Al4TeSe2S (P31m)

This crystal was built from In4TeSe2S (P3m1; itself made from InSe by substitution) by replacing In by Al, then rearranging the S and Te atoms into a pattern of space group P31m.

VASP relaxed the cell in PBE+D3(BJ), with PBE PAW potentials (Al, S, Se, Te), a 370 eV cutoff, Gaussian smearing of 0.02 eV. That geometry also served for the hybrid PBE0@PBE (GPAW).

Computing times, on virtual CPUs of a shared server
Method | k-points | One run
PBE+D3(BJ) (VASP) | 4×4×2 | not given
r2SCAN+rVV10 (VASP) | 4×4×2 | not given
PBE0@PBE (GPAW) | 2×2×1 | 92 s on 4 CPUs
One run is the wall time to compute the 24-atom cell from scratch, at fixed geometry with those k-points, plus any analysis of its bands, orbitals and charges, which differs between methods.

Spin-orbit coupling is left out of the properties listed below, though the crystal holds Te. The formation energy's elemental references include the S8 molecule.

data_Al4TeSe2S
_symmetry_space_group_name_H-M 'P31m'
_symmetry_Int_Tables_number 157
_cell_length_a 6.511
_cell_length_b 6.511
_cell_length_c 16.611
_cell_angle_alpha 90
_cell_angle_beta 90
_cell_angle_gamma 120
loop_
_atom_site_label
_atom_site_fract_x
_atom_site_fract_y
_atom_site_fract_z
S1 0.3333 0.6667 0.3924
Te1 0 0 0.4117
Se1 0 0.3315 0.8949
Se2 0 0.3355 0.6009
Al1 0.3333 0.6667 0.6714
Al2 0 0 0.6695
Al3 0 0.3209 0.1777
Al4 0 0.3547 0.3312
Al5 0.3333 0.6667 0.8255
Al6 0 0 0.8238
Te2 0.3333 0.6667 0.0912
S2 0 0 0.1198

At 0 K, the machine-learned potential MACE-MPA-0+D3(BJ) finds no imaginary vibration at the zone centre. In PBE+D3(BJ) another ordering, of space group P3, lies 3 meV/atom lower.

Band gap (eV): PBE+D3(BJ) gives 1.08, PBE0@PBE gives 2.37
Formation energy (eV/atom): PBE+D3(BJ) gives −0.612
Volume per atom (Å³): PBE+D3(BJ) gives 25.41

In PBE+D3(BJ) the gap is indirect; the valence edge is mainly Se p and Te p.